Relaxed structures: Nb3Cr

In Nb3Cr, one Cr atom in 8 was replaced by Ti or Mn. All runs used one cell of 32 atoms, in which the atoms and the lattice relaxed.

Nb3Cr (Fm-3m), relaxed in HSE06:
{"group": "Fm-3m", "cell": {"a": 6.363}, "sites": [["Cr", "4b", 0, 0, 0.5], ["Nb", "4a", 0, 0, 0], ["Nb", "8c", 0.25, 0.25, 0.25]]}

Nb3Cr (Fm-3m), relaxed in HSE12s:
{"group": "Fm-3m", "cell": {"a": 6.365}, "sites": [["Cr", "4b", 0, 0, 0.5], ["Nb", "4a", 0, 0, 0], ["Nb", "8c", 0.25, 0.25, 0.25]]}

Ti substituting for Cr in Nb3Cr (Fm-3m), 1 in 8, relaxed in r2SCAN:
{"group": "Fm-3m", "cell": {"a": 12.832}, "sites": [["Cr", "4a", 0, 0, 0], ["Cr", "24d", 0, 0.25, 0.25], ["Nb", "8c", 0.25, 0.25, 0.25], ["Nb", "24e", 0, 0, 0.2528], ["Nb", "32f", 0.1243, 0.1243, 0.1243], ["Nb", "32f", 0.1281, 0.1281, 0.3719], ["Ti", "4b", 0, 0, 0.5]]}

Ti substituting for Cr in Nb3Cr (Fm-3m), 1 in 8, relaxed in PBEsol:
{"group": "Fm-3m", "cell": {"a": 12.722}, "sites": [["Cr", "4a", 0, 0, 0], ["Cr", "24d", 0, 0.25, 0.25], ["Nb", "8c", 0.25, 0.25, 0.25], ["Nb", "24e", 0, 0, 0.2519], ["Nb", "32f", 0.1243, 0.1243, 0.1243], ["Nb", "32f", 0.1278, 0.1278, 0.3722], ["Ti", "4b", 0, 0, 0.5]]}

Ti substituting for Cr in Nb3Cr (Fm-3m), 1 in 8, relaxed in r2SCAN+SOC:
{"group": "Fm-3m", "cell": {"a": 12.833}, "sites": [["Cr", "4a", 0, 0, 0], ["Cr", "24d", 0, 0.25, 0.25], ["Nb", "8c", 0.25, 0.25, 0.25], ["Nb", "24e", 0, 0, 0.2528], ["Nb", "32f", 0.1243, 0.1243, 0.1243], ["Nb", "32f", 0.1281, 0.1281, 0.3719], ["Ti", "4b", 0, 0, 0.5]]}

Ti substituting for Cr in Nb3Cr (Fm-3m), 1 in 8, relaxed in HSE06:
{"group": "Fm-3m", "cell": {"a": 12.776}, "sites": [["Cr", "4a", 0, 0, 0], ["Cr", "24d", 0, 0.25, 0.25], ["Nb", "8c", 0.25, 0.25, 0.25], ["Nb", "24e", 0, 0, 0.255], ["Nb", "32f", 0.1243, 0.1243, 0.1243], ["Nb", "32f", 0.1287, 0.1287, 0.3713], ["Ti", "4b", 0, 0, 0.5]]}

Mn substituting for Cr in Nb3Cr (Fm-3m), 1 in 8, relaxed in r2SCAN:
{"group": "Fm-3m", "cell": {"a": 12.776}, "sites": [["Cr", "4a", 0, 0, 0], ["Cr", "24d", 0, 0.25, 0.25], ["Mn", "4b", 0, 0, 0.5], ["Nb", "8c", 0.25, 0.25, 0.25], ["Nb", "24e", 0, 0, 0.2491], ["Nb", "32f", 0.1243, 0.1243, 0.3757], ["Nb", "32f", 0.1254, 0.1254, 0.1254]]}

Mn substituting for Cr in Nb3Cr (Fm-3m), 1 in 8, relaxed in PBEsol:
{"group": "Fm-3m", "cell": {"a": 12.67}, "sites": [["Cr", "4a", 0, 0, 0], ["Cr", "24d", 0, 0.25, 0.25], ["Mn", "4b", 0, 0, 0.5], ["Nb", "8c", 0.25, 0.25, 0.25], ["Nb", "24e", 0, 0, 0.2492], ["Nb", "32f", 0.1243, 0.1243, 0.3757], ["Nb", "32f", 0.1254, 0.1254, 0.1254]]}

Mn substituting for Cr in Nb3Cr (Fm-3m), 1 in 8, relaxed in r2SCAN+SOC:
{"group": "Fm-3m", "cell": {"a": 12.776}, "sites": [["Cr", "4a", 0, 0, 0], ["Cr", "24d", 0, 0.25, 0.25], ["Mn", "4b", 0, 0, 0.5], ["Nb", "8c", 0.25, 0.25, 0.25], ["Nb", "24e", 0, 0, 0.2491], ["Nb", "32f", 0.1243, 0.1243, 0.3757], ["Nb", "32f", 0.1253, 0.1253, 0.1253]]}

Mn substituting for Cr in Nb3Cr (Fm-3m), 1 in 8, relaxed in HSE06:
{"group": "Fm-3m", "cell": {"a": 12.718}, "sites": [["Cr", "4a", 0, 0, 0], ["Cr", "24d", 0, 0.25, 0.25], ["Mn", "4b", 0, 0, 0.5], ["Nb", "8c", 0.25, 0.25, 0.25], ["Nb", "24e", 0, 0, 0.2487], ["Nb", "32f", 0.1241, 0.1241, 0.3759], ["Nb", "32f", 0.1254, 0.1254, 0.1254]]}

Mn substituting for Cr in Nb3Cr (Fm-3m), 1 in 8, relaxed in HSE12s:
{"group": "Fm-3m", "cell": {"a": 12.727}, "sites": [["Cr", "4a", 0, 0, 0], ["Cr", "24d", 0, 0.25, 0.25], ["Mn", "4b", 0, 0, 0.5], ["Nb", "8c", 0.25, 0.25, 0.25], ["Nb", "24e", 0, 0, 0.249], ["Nb", "32f", 0.1243, 0.1243, 0.3757], ["Nb", "32f", 0.1254, 0.1254, 0.1254]]}
